Relaxed structures: ZrSeTe

Superlattices of ZrSeTe and HfSeTe were built with (0001) interfaces. Each has n planes of Zr and then n of Hf, and n was varied. Indices refer to the conventional cell of the ordered crystal (P-3m1). Each stands free: its atoms and lattice relaxed, so the two kinds of layer share one in-plane lattice. The two pure crystals are given unstrained, in the same structure.

ZrSeTe (P-3m1), relaxed in r2SCAN+D3(BJ) (VASP):
{"group": "P-3m1", "cell": {"a": 3.889, "c": 12.952}, "sites": [["Se", "2d", "1/3", "2/3", 0.8826], ["Te", "2d", "1/3", "2/3", 0.3739], ["Zr", "2c", 0, 0, 0.2308]]}

ZrSeTe (P-3m1), relaxed in rev-vdW-DF2 (VASP):
{"group": "P-3m1", "cell": {"a": 3.851, "c": 12.927}, "sites": [["Se", "2d", "1/3", "2/3", 0.8853], ["Te", "2d", "1/3", "2/3", 0.3774], ["Zr", "2c", 0, 0, 0.2312]]}

ZrSeTe (P-3m1), relaxed in BEEF-vdW (VASP):
{"group": "P-3m1", "cell": {"a": 3.906, "c": 13.75}, "sites": [["Se", "2d", "1/3", "2/3", 0.8742], ["Te", "2d", "1/3", "2/3", 0.3714], ["Zr", "2c", 0, 0, 0.2341]]}

HfZrSe2Te2 (P3m1), 1 + 1 superlattice, relaxed in r2SCAN+D3(BJ) (VASP):
{"group": "P3m1", "cell": {"a": 3.872, "c": 12.979}, "sites": [["Hf", "1a", 0, 0, 0.769], ["Se", "1b", "1/3", "2/3", 0.1168], ["Se", "1c", "2/3", "1/3", 0.8807], ["Te", "1b", "1/3", "2/3", 0.6288], ["Te", "1c", "2/3", "1/3", 0.374], ["Zr", "1a", 0, 0, 0.2307]]}

HfZrSe2Te2 (P3m1), 1 + 1 superlattice, relaxed in rev-vdW-DF2 (VASP):
{"group": "P3m1", "cell": {"a": 3.84, "c": 12.947}, "sites": [["Hf", "1a", 0, 0, 0.7686], ["Se", "1b", "1/3", "2/3", 0.1143], ["Se", "1c", "2/3", "1/3", 0.8835], ["Te", "1b", "1/3", "2/3", 0.6251], ["Te", "1c", "2/3", "1/3", 0.3774], ["Zr", "1a", 0, 0, 0.2311]]}

HfZrSe2Te2 (P3m1), 1 + 1 superlattice, relaxed in BEEF-vdW (VASP):
{"group": "P3m1", "cell": {"a": 3.895, "c": 13.782}, "sites": [["Hf", "1a", 0, 0, 0.7659], ["Se", "1b", "1/3", "2/3", 0.1251], ["Se", "1c", "2/3", "1/3", 0.8729], ["Te", "1b", "1/3", "2/3", 0.6314], ["Te", "1c", "2/3", "1/3", 0.371], ["Zr", "1a", 0, 0, 0.2337]]}

HfZrSe2Te2 (P-3m1), 2 + 2 superlattice, relaxed in r2SCAN+D3(BJ) (VASP):
{"group": "P-3m1", "cell": {"a": 3.872, "c": 25.966}, "sites": [["Hf", "2c", 0, 0, 0.3846], ["Se", "2d", "1/3", "2/3", 0.0585], ["Se", "2d", "1/3", "2/3", 0.5596], ["Te", "2d", "1/3", "2/3", 0.3145], ["Te", "2d", "1/3", "2/3", 0.8129], ["Zr", "2c", 0, 0, 0.1154]]}

HfZrSe2Te2 (P-3m1), 2 + 2 superlattice, relaxed in rev-vdW-DF2 (VASP):
{"group": "P-3m1", "cell": {"a": 3.838, "c": 25.925}, "sites": [["Hf", "2c", 0, 0, 0.3844], ["Se", "2d", "1/3", "2/3", 0.0572], ["Se", "2d", "1/3", "2/3", 0.5581], ["Te", "2d", "1/3", "2/3", 0.3126], ["Te", "2d", "1/3", "2/3", 0.8114], ["Zr", "2c", 0, 0, 0.1155]]}

HfZrSe2Te2 (P-3m1), 2 + 2 superlattice, relaxed in BEEF-vdW (VASP):
{"group": "P-3m1", "cell": {"a": 3.892, "c": 27.582}, "sites": [["Hf", "2c", 0, 0, 0.3828], ["Se", "2d", "1/3", "2/3", 0.0623], ["Se", "2d", "1/3", "2/3", 0.5636], ["Te", "2d", "1/3", "2/3", 0.3156], ["Te", "2d", "1/3", "2/3", 0.8147], ["Zr", "2c", 0, 0, 0.1166]]}

HfSeTe (P-3m1), relaxed in r2SCAN+D3(BJ) (VASP):
{"group": "P-3m1", "cell": {"a": 3.858, "c": 12.999}, "sites": [["Hf", "2c", 0, 0, 0.231], ["Se", "2d", "1/3", "2/3", 0.8812], ["Te", "2d", "1/3", "2/3", 0.3713]]}

HfSeTe (P-3m1), relaxed in rev-vdW-DF2 (VASP):
{"group": "P-3m1", "cell": {"a": 3.831, "c": 12.963}, "sites": [["Hf", "2c", 0, 0, 0.2313], ["Se", "2d", "1/3", "2/3", 0.8839], ["Te", "2d", "1/3", "2/3", 0.3749]]}

HfSeTe (P-3m1), relaxed in BEEF-vdW (VASP):
{"group": "P-3m1", "cell": {"a": 3.885, "c": 13.794}, "sites": [["Hf", "2c", 0, 0, 0.2342], ["Se", "2d", "1/3", "2/3", 0.8732], ["Te", "2d", "1/3", "2/3", 0.3688]]}
